Crystal record: Sr2MnFeO6 (P4/mmm)

The starting structure is that of SrFeO3 (Pm-3m), with half of the Fe replaced by Mn in one ordered arrangement.

How was it computed?
Structure relaxed by PBEsol in the program VASP. Also run on that structure: r2SCAN+rVV10 (VASP) and LDA (GPAW). Relaxed separately: the machine-learned potential SevenNet-l3i5.

Computing times, on virtual CPUs of a shared server
Method | k-points | One run
PBEsol (VASP) | 8×8×4 | not given
LDA (GPAW) | 8×8×4 | 6.7 min on 6 CPUs
r2SCAN+rVV10 (VASP) | 8×8×4 | not given
SevenNet-l3i5 | n/a | 1 s on 1 CPU
One run is the wall time to compute the 10-atom cell from scratch, at fixed geometry with those k-points, plus any analysis of its bands, orbitals and charges, which differs between methods.

The density of states is a broadened average over interpolated bands, and can be 20% or more from the value at the Fermi level itself. PBEsol often misses the gap of magnetic compounds like this one. The formation energy's elemental references include antiferromagnetic fcc Mn. The spins were started parallel, and another order may lie lower.

Where are the atoms?
data_Sr2MnFeO6
_symmetry_space_group_name_H-M 'P4/mmm'
_symmetry_Int_Tables_number 123
_cell_length_a 3.793
_cell_length_b 3.793
_cell_length_c 7.597
_cell_angle_alpha 90
_cell_angle_beta 90
_cell_angle_gamma 90
loop_
_atom_site_label
_atom_site_fract_x
_atom_site_fract_y
_atom_site_fract_z
O1 0.5 0.5 0.2491
O2 0 0.5 0
O3 0 0.5 0.5
Mn1 0.5 0.5 0.5
Fe1 0.5 0.5 0
Sr1 0 0 0.2506

What does the calculation predict?
Property | Method and value
Formation energy (eV/atom) | PBEsol gives −2.228
Spin moment per atom (μB) | PBEsol gives 0.66, r2SCAN+rVV10 gives 0.70, LDA gives 0.63
Volume per atom (Å³) | PBEsol gives 10.93, SevenNet-l3i5 gives 11.91
Bulk modulus (GPa) | SevenNet-l3i5 gives 110
Density of states at E_F (states/eV per atom) | PBEsol gives 0.28, r2SCAN+rVV10 gives 0.09, LDA gives 0.36

It has no band gap in PBEsol, and the states at the Fermi level are mainly Mn d, Fe d and O p.

What is known of its stability?
At 0 K, SevenNet-l3i5 finds it unstable, with imaginary vibration in a supercell of 40 atoms (down to 105i cm⁻¹).